Relaxed structures: PdTe5

Shear strain was applied to PdTe5 between [100] and [010]. The strain is the decrease of the right angle between them, in hundredths of a radian. Only the atoms relaxed in the strained cells.

PdTe5 (P2/m), relaxed in BEEF-vdW (VASP):
{"group": "P2/m", "cell": {"a": 5.263, "b": 4.236, "c": 8.179, "beta": 90.21}, "sites": [["Pd", "1a", 0, 0, 0], ["Te", "1f", 0, 0.5, 0.5], ["Te", "2m", 0.2712, 0, 0.2883], ["Te", "2n", 0.2999, 0.5, 0.8795]]}

PdTe5 (P2/m), relaxed in WC (GPAW):
{"group": "P2/m", "cell": {"a": 5.1, "b": 4.145, "c": 7.825, "beta": 90.65}, "sites": [["Pd", "1a", 0, 0, 0], ["Te", "1f", 0, 0.5, 0.5], ["Te", "2m", 0.2912, 0, 0.2874], ["Te", "2n", 0.2953, 0.5, 0.8703]]}

PdTe5 (P2/m), relaxed in r2SCAN+SOC (our DFT code):
{"group": "P2/m", "cell": {"a": 5.212, "b": 4.156, "c": 8.254, "beta": 90.1}, "sites": [["Pd", "1a", 0, 0, 0], ["Te", "1f", 0, 0.5, 0.5], ["Te", "2m", 0.2606, 0, 0.2853], ["Te", "2n", 0.2984, 0.5, 0.8846]]}

PdTe5 (P2/m), relaxed in HISS (our DFT code):
{"group": "P2/m", "cell": {"a": 5.158, "b": 4.105, "c": 8.267, "beta": 90.11}, "sites": [["Pd", "1a", 0, 0, 0], ["Te", "1f", 0, 0.5, 0.5], ["Te", "2m", 0.2506, 0, 0.7144], ["Te", "2n", 0.2999, 0.5, 0.1106]]}

PdTe5 (P2/m), +1.8% shear strain between [100] and [010], relaxed in r2SCAN (our DFT code):
{"group": "P-1", "cell": {"a": 4.16, "b": 5.199, "c": 8.208, "alpha": 90.0, "beta": 90.0, "gamma": 91.03}, "sites": [["Pd", "1a", 0, 0, 0], ["Te", "1f", 0.5, 0, 0.5], ["Te", "2i", 0.0057, 0.2623, 0.7144], ["Te", "2i", 0.4943, 0.7001, 0.8833]]}

PdTe5 (P2/m), +1.8% shear strain between [100] and [010], relaxed in PBEsol (our DFT code):
{"group": "P-1", "cell": {"a": 4.147, "b": 5.102, "c": 7.844, "alpha": 89.53, "beta": 89.99, "gamma": 88.97}, "sites": [["Pd", "1a", 0, 0, 0], ["Te", "1f", 0.5, 0, 0.5], ["Te", "2i", 0.003, 0.711, 0.2864], ["Te", "2i", 0.4976, 0.2955, 0.1288]]}

PdTe5 (P2/m), +1.8% shear strain between [100] and [010], relaxed in BEEF-vdW (VASP):
{"group": "P-1", "cell": {"a": 4.237, "b": 5.264, "c": 8.172, "alpha": 89.82, "beta": 89.99, "gamma": 88.97}, "sites": [["Pd", "1a", 0, 0, 0], ["Te", "1f", 0.5, 0, 0.5], ["Te", "2i", 0.0066, 0.7286, 0.2884], ["Te", "2i", 0.4935, 0.3001, 0.1206]]}

PdTe5 (P2/m), +1.8% shear strain between [100] and [010], relaxed in HSE06 (our DFT code):
{"group": "P-1", "cell": {"a": 4.113, "b": 5.169, "c": 8.233, "alpha": 90.15, "beta": 90.0, "gamma": 91.03}, "sites": [["Pd", "1a", 0, 0, 0], ["Te", "1f", 0.5, 0, 0.5], ["Te", "2i", 0.0065, 0.2564, 0.7158], ["Te", "2i", 0.4925, 0.6997, 0.8862]]}

PdTe5 (P2/m), +3.6% shear strain between [100] and [010], relaxed in r2SCAN (our DFT code):
{"group": "P-1", "cell": {"a": 4.161, "b": 5.199, "c": 8.208, "alpha": 90.0, "beta": 90.01, "gamma": 92.06}, "sites": [["Pd", "1a", 0, 0, 0], ["Te", "1f", 0.5, 0, 0.5], ["Te", "2i", 0.0112, 0.262, 0.7142], ["Te", "2i", 0.4893, 0.6999, 0.8835]]}

PdTe5 (P2/m), +3.6% shear strain between [100] and [010], relaxed in PBEsol (our DFT code):
{"group": "P-1", "cell": {"a": 4.148, "b": 5.103, "c": 7.844, "alpha": 89.53, "beta": 89.98, "gamma": 87.94}, "sites": [["Pd", "1a", 0, 0, 0], ["Te", "1f", 0.5, 0, 0.5], ["Te", "2i", 0.0063, 0.7119, 0.2868], ["Te", "2i", 0.495, 0.2953, 0.1282]]}

PdTe5 (P2/m), +3.6% shear strain between [100] and [010], relaxed in BEEF-vdW (VASP):
{"group": "P-1", "cell": {"a": 4.237, "b": 5.264, "c": 8.172, "alpha": 89.82, "beta": 89.99, "gamma": 87.94}, "sites": [["Pd", "1a", 0, 0, 0], ["Te", "1f", 0.5, 0, 0.5], ["Te", "2i", 0.013, 0.7288, 0.2884], ["Te", "2i", 0.4874, 0.3004, 0.1204]]}

PdTe5 (P2/m), +3.6% shear strain between [100] and [010], relaxed in HSE06 (our DFT code):
{"group": "P-1", "cell": {"a": 4.114, "b": 5.17, "c": 8.233, "alpha": 90.15, "beta": 90.01, "gamma": 92.06}, "sites": [["Pd", "1a", 0, 0, 0], ["Te", "1f", 0.5, 0, 0.5], ["Te", "2i", 0.0139, 0.2566, 0.716], ["Te", "2i", 0.4835, 0.6989, 0.8861]]}

PdTe5 (P2/m), +5.4% shear strain between [100] and [010], relaxed in r2SCAN (our DFT code):
{"group": "P-1", "cell": {"a": 4.162, "b": 5.2, "c": 8.208, "alpha": 90.0, "beta": 90.01, "gamma": 93.09}, "sites": [["Pd", "1a", 0, 0, 0], ["Te", "1f", 0.5, 0, 0.5], ["Te", "2i", 0.016, 0.2616, 0.7141], ["Te", "2i", 0.4852, 0.6998, 0.8838]]}

PdTe5 (P2/m), +5.4% shear strain between [100] and [010], relaxed in PBEsol (our DFT code):
{"group": "P-1", "cell": {"a": 4.148, "b": 5.104, "c": 7.844, "alpha": 89.53, "beta": 89.97, "gamma": 86.91}, "sites": [["Pd", "1a", 0, 0, 0], ["Te", "1f", 0.5, 0, 0.5], ["Te", "2i", 0.0105, 0.7131, 0.2874], ["Te", "2i", 0.4917, 0.2949, 0.1274]]}

PdTe5 (P2/m), +5.4% shear strain between [100] and [010], relaxed in BEEF-vdW (VASP):
{"group": "P-1", "cell": {"a": 4.238, "b": 5.265, "c": 8.172, "alpha": 89.82, "beta": 89.98, "gamma": 86.91}, "sites": [["Pd", "1a", 0, 0, 0], ["Te", "1f", 0.5, 0, 0.5], ["Te", "2i", 0.018, 0.7292, 0.2884], ["Te", "2i", 0.4837, 0.3006, 0.1201]]}

PdTe5 (P2/m), +5.4% shear strain between [100] and [010], relaxed in WC (GPAW):
{"group": "P-1", "cell": {"a": 4.147, "b": 5.102, "c": 7.826, "alpha": 89.36, "beta": 89.97, "gamma": 86.91}, "sites": [["Pd", "1a", 0, 0, 0], ["Te", "1f", 0.5, 0, 0.5], ["Te", "2i", 0.01, 0.7109, 0.2884], ["Te", "2i", 0.4925, 0.2948, 0.1284]]}

PdTe5 (P2/m), +5.4% shear strain between [100] and [010], relaxed in r2SCAN+SOC (our DFT code):
{"group": "P-1", "cell": {"a": 4.158, "b": 5.214, "c": 8.252, "alpha": 89.88, "beta": 89.98, "gamma": 86.91}, "sites": [["Pd", "1a", 0, 0, 0], ["Te", "1f", 0.5, 0, 0.5], ["Te", "2i", 0.0155, 0.7401, 0.2856], ["Te", "2i", 0.4857, 0.2987, 0.1149]]}

PdTe5 (P2/m), +5.4% shear strain between [100] and [010], relaxed in HSE06 (our DFT code):
{"group": "P-1", "cell": {"a": 4.115, "b": 5.171, "c": 8.233, "alpha": 90.15, "beta": 90.01, "gamma": 93.09}, "sites": [["Pd", "1a", 0, 0, 0], ["Te", "1f", 0.5, 0, 0.5], ["Te", "2i", 0.018, 0.2565, 0.7161], ["Te", "2i", 0.4801, 0.6984, 0.8862]]}

PdTe5 (P2/m), +5.4% shear strain between [100] and [010], relaxed in HISS (our DFT code):
{"group": "P-1", "cell": {"a": 4.106, "b": 5.16, "c": 8.269, "alpha": 90.11, "beta": 90.01, "gamma": 93.09}, "sites": [["Pd", "1a", 0, 0, 0], ["Te", "1f", 0.5, 0, 0.5], ["Te", "2i", 0.0178, 0.251, 0.7151], ["Te", "2i", 0.4799, 0.6977, 0.889]]}
